Relaxed structures: Pb2AsI

One point defect at a time was put into Pb2AsI: Pb vacancy (6-fold site); As-on-Pb antisite (3-fold site). The perfect cell has 28 atoms. Its lattice was held, and the atoms relaxed.

A neutral Pb vacancy (6-fold site) in Pb2AsI (R3m), 28-atom cell, relaxed in r2SCAN:
{"group": "R3", "cell": {"a": 11.579, "c": 24.544}, "sites": [["As", "3a", 0, 0, 0.2566], ["As", "9b", 0.0489, 0.8032, 0.9278], ["As", "9b", 0.1417, 0.4294, 0.2577], ["I", "3a", 0, 0, 0.4365], ["I", "9b", 0.0478, 0.8099, 0.1015], ["I", "9b", 0.1441, 0.4306, 0.4354], ["Pb", "3a", 0, 0, 0.6526], ["Pb", "9b", 0.051, 0.8145, 0.3189], ["Pb", "9b", 0.0548, 0.8063, 0.5219], ["Pb", "9b", 0.1395, 0.4179, 0.8562], ["Pb", "9b", 0.1432, 0.4293, 0.6513]]}

A neutral Pb vacancy (6-fold site) in Pb2AsI (R3m), 28-atom cell, relaxed in PBEsol:
{"group": "R3", "cell": {"a": 11.436, "c": 23.903}, "sites": [["As", "3a", 0, 0, 0.113], ["As", "9b", 0.0481, 0.8049, 0.785], ["As", "9b", 0.143, 0.4298, 0.1146], ["I", "3a", 0, 0, 0.2911], ["I", "9b", 0.0485, 0.8104, 0.9561], ["I", "9b", 0.1434, 0.4296, 0.2886], ["Pb", "3a", 0, 0, 0.5137], ["Pb", "9b", 0.0498, 0.8133, 0.1784], ["Pb", "9b", 0.0529, 0.8062, 0.3796], ["Pb", "9b", 0.1404, 0.4193, 0.7137], ["Pb", "9b", 0.1419, 0.4281, 0.5115]]}

A neutral As-on-Pb antisite (3-fold site) in Pb2AsI (R3m), 28-atom cell, relaxed in r2SCAN:
{"group": "R3", "cell": {"a": 11.579, "c": 24.544}, "sites": [["As", "3a", 0, 0, 0.2599], ["As", "3a", 0, 0, 0.6294], ["As", "9b", 0.0478, 0.8093, 0.9262], ["As", "9b", 0.1524, 0.4397, 0.2586], ["I", "3a", 0, 0, 0.4329], ["I", "9b", 0.0438, 0.8097, 0.1019], ["I", "9b", 0.1413, 0.4291, 0.4351], ["Pb", "3a", 0, 0, 0.8588], ["Pb", "9b", 0.0514, 0.8094, 0.3214], ["Pb", "9b", 0.0526, 0.8075, 0.5216], ["Pb", "9b", 0.1399, 0.4224, 0.654], ["Pb", "9b", 0.1455, 0.4292, 0.859]]}

A neutral As-on-Pb antisite (3-fold site) in Pb2AsI (R3m), 28-atom cell, relaxed in PBEsol:
{"group": "R3", "cell": {"a": 11.436, "c": 23.903}, "sites": [["As", "3a", 0, 0, 0.1172], ["As", "3a", 0, 0, 0.4895], ["As", "9b", 0.0482, 0.8095, 0.7836], ["As", "9b", 0.1537, 0.4407, 0.1157], ["I", "3a", 0, 0, 0.2883], ["I", "9b", 0.0441, 0.8106, 0.9566], ["I", "9b", 0.1411, 0.4298, 0.2895], ["Pb", "3a", 0, 0, 0.7156], ["Pb", "9b", 0.0513, 0.8093, 0.1812], ["Pb", "9b", 0.0524, 0.8062, 0.3784], ["Pb", "9b", 0.1398, 0.4221, 0.5136], ["Pb", "9b", 0.1445, 0.4292, 0.7162]]}
